Orthorhombic Mg5Zr3Ta from first principles

This crystal was modelled from Mg5Zr4 (I4/mmm) by replacing 25% of the Zr by Ta in an ordered pattern.

Method
r2SCAN: meta-GGA DFT (our DFT code), gave the structure
HSEsol: hybrid DFT (our DFT code), relaxed for itself
PBEsol: plane-wave DFT (our DFT code), relaxed for itself

Computing times, on virtual CPUs of a shared AMD EPYC server
Method | k-points | One run
r2SCAN (our DFT code) | 8×8×8 | 2.7 min on 1 CPU
PBEsol (our DFT code) | 8×8×8 | 1.8 min on 1 CPU
r2SCAN+rVV10 (VASP) | 8×8×8 | not given
HSEsol (our DFT code) | 8×8×8 | 67 s on 16 CPUs
One run is the wall time to compute the 9-atom cell from scratch, at fixed geometry with those k-points, plus any analysis of its bands, orbitals and charges, which differs between methods.

HSEsol tends to make a metal's bands too wide and its moments too large, so a GGA is often nearer to measurement. HSEsol is HSE06's screened hybrid on PBEsol in place of PBE. The density of states is a broadened average over interpolated bands, and can be 20% or more from the value at the Fermi level itself.

Structure
The crystal is orthorhombic (Imm2). Its primitive cell in POSCAR format:
Mg5Zr3Ta
1.0
-6.3247 -3.862 0.0278
7.4093 0.1359 -0.0278
-0.569 1.8553 7.152
Mg Ta Zr
5 1 3
Direct
0 0.9989 0.9989
0.3287 0.3258 0.6545
0.6611 0.6767 0.3379
0.3389 0.6767 0.0156
0.6713 0.3258 0.9971
0 0.3553 0.3553
0 0.6522 0.6522
0.3386 0.9943 0.3329
0.6614 0.9943 0.6557

Properties
Formation energy (eV/atom): r2SCAN gives 0.067, PBEsol gives 0.068
Volume per atom (Å³): r2SCAN gives 22.06, HSEsol gives 21.71, PBEsol gives 21.51
Bulk modulus (GPa): r2SCAN gives 61, PBEsol gives 61
Density of states within 0.4 eV of E_F (states/eV per atom): r2SCAN gives 0.65, HSEsol gives 0.48, PBEsol gives 0.71
Shear modulus (GPa): r2SCAN gives 34, PBEsol gives 32

It has no band gap in r2SCAN, and the states at the Fermi level are mainly Zr d and Mg p. It has none in HSEsol either. The force field EAM has no result, as it relaxes the crystal to another structure.

Stability
At 0 K, PBEsol finds no imaginary vibration at the zone centre. In r2SCAN it is unstable against its elements.